Relaxed structures: MnFe2Ni5

In MnFe2Ni5, every Mn atom was replaced by Co or Pt. Each began in the structure of MnFe2Ni5, and the atoms and the lattice relaxed within its symmetry.

CoFe2Ni5 (Cmmm), spin-polarized, relaxed in PBEsol (VASP):
{"group": "Cmmm", "cell": {"a": 4.9, "b": 7.046, "c": 4.906}, "sites": [["Co", "2d", 0, 0, 0.5], ["Fe", "2a", 0, 0, 0], ["Fe", "2c", 0, 0.5, 0.5], ["Ni", "2b", 0, 0.5, 0], ["Ni", "8m", 0.25, 0.25, 0.2511]]}

PtFe2Ni5 (Cmmm), spin-polarized, relaxed in PBEsol (VASP):
{"group": "Cmmm", "cell": {"a": 5.044, "b": 7.088, "c": 5.058}, "sites": [["Fe", "2a", 0, 0, 0], ["Fe", "2c", 0, 0.5, 0.5], ["Ni", "2b", 0, 0.5, 0], ["Ni", "8m", 0.25, 0.25, 0.2413], ["Pt", "2d", 0, 0, 0.5]]}
